Relaxed structures: TiVO4

In TiVO4, every V atom was replaced by Nb or Ta. Each began in the structure of TiVO4, and the atoms and the lattice relaxed within its symmetry.

TiNbO4 (Cmmm), held on the lattice of TiVO4, relaxed in PBEsol (VASP):
{"group": "Cmmm", "cell": {"a": 6.441, "b": 6.502, "c": 2.877}, "sites": [["Nb", "2b", 0, 0.5, 0], ["O", "4g", 0.1979, 0, 0], ["O", "4j", 0, 0.2904, 0.5], ["Ti", "2d", 0, 0, 0.5]]}
